Computed properties of ScAl3O6 (R3)

This crystal was derived from GaAl3O6 (R3; itself made from Al2O3 by substitution) by replacing Ga by Sc.

Structure relaxed by PBE in our DFT code. Also run on that structure: the hybrid PBE0 (VASP). Relaxed separately: the machine-learned potential MACE-MPA-0.

Computing times, on virtual CPUs of a shared Intel Xeon (Granite Rapids) server
Method | k-points | One run
PBE (our DFT code) | 6×6×6 | 56 s on 1 CPU
PBE0 (VASP) | 3×3×3 | not given
MACE-MPA-0 | n/a | under 1 s on 1 CPU
One run is the wall time to compute the 10-atom cell from scratch, at fixed geometry with those k-points, plus any analysis of its bands, orbitals and charges, which differs between methods.

The crystal is trigonal (R3). Its primitive cell in JSON:
{"lattice_angstrom": [[-1.4307, 2.478, -4.4536], [2.8613, 0.0, -4.4536], [-1.4307, -2.478, -4.4536]], "species": ["O", "O", "O", "O", "O", "O", "Al", "Al", "Al", "Sc"], "fractional": [[0.2462, 0.9437, 0.573], [0.4762, 0.7131, 0.0587], [0.573, 0.2462, 0.9437], [0.9437, 0.573, 0.2462], [0.0587, 0.4762, 0.7131], [0.7131, 0.0587, 0.4762], [0.3485, 0.3485, 0.3485], [0.8547, 0.8547, 0.8547], [0.6493, 0.6493, 0.6493], [0.1366, 0.1366, 0.1366]]}

Sc has 6 O at 2.03 to 2.22 Å; Al has 6 O at 1.87 to 2.02 Å.

At 0 K, PBE finds no imaginary vibration at the zone centre.

Property | PBE | PBE0 | MACE-MPA-0
Band gap (eV) | 5.13 | 7.84 | n/a
Formation energy (eV/atom) | −3.071 | n/a | −3.251
Volume per atom (Å³) | 9.47 | n/a | 9.45
Bulk modulus (GPa) | 206 | n/a | 204
Shear modulus (GPa) | 114 | n/a | 112

In PBE the gap is indirect; the valence edge is mainly O p; the conduction edge is mainly Sc d.